Crystal record: BeHg2Zn2S5 (C2221)

BeHg2Zn2S5 was modelled from MgHg2Zn2Te5 (I-4m2; itself made from MgHg4Te5 by substitution) by rearranging the Mg and Zn atoms into a pattern of space group C2221, then replacing Te by S, then replacing Mg by Be.

Method
We optimised the atoms and lattice with plane-wave r2SCAN in VASP, keeping the symmetry. We then ran the hybrid HSE06 (VASP) on the result. For comparison we relaxed it with PBEsol (VASP).

Computing times, on virtual CPUs of a shared Intel Xeon server
Method | k-points | One run
r2SCAN (VASP) | 4×4×4 | 3.9 min on 8 CPUs
PBEsol (VASP) | 4×4×4 | 2.3 min on 4 CPUs
HSE06 (VASP) | 2×2×2 | 2.3 min on 16 CPUs
HSE12s (VASP) | 2×2×2 | 2.7 min on 16 CPUs
One run is the wall time to compute the 20-atom cell from scratch, at fixed geometry with those k-points, plus any analysis of its bands, orbitals and charges, which differs between methods.

Spin-orbit coupling is left out of the properties listed below, though the crystal holds Hg. The formation energy's elemental references include the S8 molecule.

Structure
{"space_group": "C2221 (No. 20)", "abc_angstrom": [5.427, 28.185, 5.424], "angles": [90, 90, 90], "sites": [["Zn", "4b", 0, 0.2501, 0.25], ["Be", "4b", 0, 0.6599, 0.25], ["Zn", "4b", 0, 0.1603, 0.75], ["S", "4a", 0.755, 0, 0], ["S", "8c", 0.2676, 0.1185, 0.0145], ["S", "8c", 0.2669, 0.2026, 0.4825], ["Hg", "4b", 0, 0.4418, 0.25], ["Hg", "4b", 0, 0.0601, 0.25]]}

Properties
Property | Method and value
Band gap (eV) | r2SCAN gives 1.15, HSE06 gives 1.78, PBEsol gives 0.78
Formation energy (eV/atom) | r2SCAN gives −0.675, PBEsol gives −0.577
Volume per atom (Å³) | r2SCAN gives 20.74, PBEsol gives 20.32
Harmonic-mean electron mass (m_e) | r2SCAN gives 0.180, PBEsol gives 0.136

In r2SCAN the gap is direct; the valence edge is mainly S p; the conduction edge is mainly Hg s, S s and S p.

Stability
At 0 K, the machine-learned potential PET-OMAD-S finds no imaginary vibration in a supercell of 80 atoms.